YReSi (P4/nmm)

YReSi was modelled from YMnSi (P4/nmm) by replacing Mn by Re.

PBEsol: plane-wave DFT (our DFT code), gave the structure
PET-OMat-S: machine-learned potential, relaxed for itself
PBE: plane-wave DFT (VASP), relaxed for itself

Computing times, on virtual CPUs of a shared Intel Xeon (Granite Rapids) server
Method | k-points | One run
PBEsol (our DFT code) | 9×9×5 | 29 s on 1 CPU
PBE (VASP) | 9×9×5 | not given
r2SCAN (VASP) | 9×9×5 | not given
PET-OMat-S | n/a | under 1 s on 1 CPU
One run is the wall time to compute the 6-atom cell from scratch, at fixed geometry with those k-points, plus any analysis of its bands, orbitals and charges, which differs between methods.

A machine-learned potential finds that this structure, once disturbed, distorts and gains at least 17 meV per atom. The density of states is a broadened average over interpolated bands, and can be 20% or more from the value at the Fermi level itself. PBEsol: This metal's phonons change too much with the k-mesh or smearing to give.

The crystal is tetragonal (P4/nmm). Its primitive cell in POSCAR format:
YReSi
1.0
3.9079 0 0
0 3.9079 0
0 0 7.2834
Si Re Y
2 2 2
Direct
0 0.5 0.7808
0.5 0 0.2192
0 0 0
0.5 0.5 0
0.5 0 0.654
0 0.5 0.346

At 0 K, PBEsol finds a vibration that is very soft or unstable.

Property | PBEsol | PET-OMat-S | PBE
Formation energy (eV/atom) | −0.530 | −0.497 | −0.495
Volume per atom (Å³) | 18.54 | 19.11 | 19.10
Density of states at E_F (states/eV per atom) | 0.81 | n/a | 0.85

It has no band gap in PBEsol, and the states at the Fermi level are mainly Re d and Y d.